Relaxed structures: SnCdSe2

In a sheet of SnCdSe2, every Se atom was replaced by S or Te. Each began in the structure of SnCdSe2, and the atoms and the in-plane lattice relaxed within its symmetry.

A sheet of SnCdSe2, relaxed in vdW-DF-cx (VASP):
4
Lattice="-1.9966 -5.5418 0 3.9933 0 0 0 0 16.4754" pbc="T T F"
Se 0 -3.09 6.476
Cd 1.997 -4.226 7.795
Sn 0 -1.38 8.461
Se 1.997 -2.387 9.914

A sheet of SnCdSe2, relaxed in rSCAN (GPAW):
4
Lattice="-2.0113 -5.5886 0 4.0227 0 0 0 0 16.4754" pbc="T T F"
Se 0 -3.127 6.518
Cd 2.011 -4.279 7.792
Sn 0 -1.394 8.456
Se 2.011 -2.377 9.88

A sheet of SnCdS2, relaxed in r2SCAN (VASP):
4
Lattice="-1.9362 -5.5408 0 3.8723 0 0 0 0 16.2312" pbc="T T F"
S 0 -3.075 6.565
Cd 1.936 -4.256 7.704
Sn 0 -1.407 8.379
S 1.936 -2.343 9.686

A sheet of SnCdS2, relaxed in PBEsol (GPAW):
4
Lattice="-1.9196 -5.4796 0 3.8392 0 0 0 0 16.2312" pbc="T T F"
S 0 -3.056 6.562
Cd 1.92 -4.19 7.723
Sn 0 -1.379 8.367
S 1.92 -2.333 9.682

A sheet of SnCdS2, relaxed in vdW-DF-cx (VASP):
4
Lattice="-1.9193 -5.4918 0 3.8386 0 0 0 0 16.2312" pbc="T T F"
S 0 -3.035 6.534
Cd 1.919 -4.204 7.705
Sn 0 -1.389 8.385
S 1.919 -2.355 9.711

A sheet of SnCdS2, relaxed in rSCAN (GPAW):
4
Lattice="-1.9346 -5.5326 0 3.8692 0 0 0 0 16.2312" pbc="T T F"
S 0 -3.076 6.574
Cd 1.935 -4.248 7.705
Sn 0 -1.402 8.376
S 1.935 -2.34 9.678

A sheet of SnCdTe2, relaxed in r2SCAN (VASP):
4
Lattice="-2.163 -5.6727 0 4.326 0 0 0 0 16.6319" pbc="T T F"
Te 0 -3.236 6.444
Cd 2.163 -4.322 7.905
Sn 0 -1.373 8.586
Te 2.163 -2.415 10.183

A sheet of SnCdTe2, relaxed in PBEsol (GPAW):
4
Lattice="-2.135 -5.599 0 4.27 0 0 0 0 16.6319" pbc="T T F"
Te 0 -3.213 6.449
Cd 2.135 -4.243 7.927
Sn 0 -1.344 8.571
Te 2.135 -2.397 10.173

A sheet of SnCdTe2, relaxed in vdW-DF-cx (VASP):
4
Lattice="-2.1407 -5.5823 0 4.2815 0 0 0 0 16.6319" pbc="T T F"
Te 0 -3.184 6.405
Cd 2.141 -4.223 7.91
Sn 0 -1.35 8.589
Te 2.141 -2.407 10.215

A sheet of SnCdTe2, relaxed in rSCAN (GPAW):
4
Lattice="-2.1605 -5.6651 0 4.3209 0 0 0 0 16.6319" pbc="T T F"
Te 0 -3.235 6.451
Cd 2.16 -4.314 7.907
Sn 0 -1.369 8.584
Te 2.16 -2.412 10.177

A sheet of SnCdS2, held on the lattice of SnCdSe2, relaxed in r2SCAN (VASP):
4
Lattice="-2.0133 -5.5971 0 4.0266 0 0 0 0 16.4754" pbc="T T F"
S 0 -3.175 6.699
Cd 2.013 -4.277 7.809
Sn 0 -1.419 8.431
S 2.013 -2.323 9.706

A sheet of SnCdS2, held on the lattice of SnCdSe2, relaxed in PBEsol (GPAW):
4
Lattice="-1.9932 -5.5321 0 3.9864 0 0 0 0 16.4754" pbc="T T F"
S 0 -3.15 6.697
Cd 1.993 -4.213 7.819
Sn 0 -1.389 8.426
S 1.993 -2.312 9.705

A sheet of SnCdS2, held on the lattice of SnCdSe2, relaxed in vdW-DF-cx (VASP):
4
Lattice="-1.9967 -5.5416 0 3.9935 0 0 0 0 16.4754" pbc="T T F"
S 0 -3.131 6.666
Cd 1.997 -4.223 7.806
Sn 0 -1.399 8.44
S 1.997 -2.33 9.734

A sheet of SnCdS2, held on the lattice of SnCdSe2, relaxed in rSCAN (GPAW):
4
Lattice="-2.0114 -5.5884 0 4.0227 0 0 0 0 16.4754" pbc="T T F"
S 0 -3.174 6.708
Cd 2.011 -4.269 7.809
Sn 0 -1.414 8.43
S 2.011 -2.32 9.698
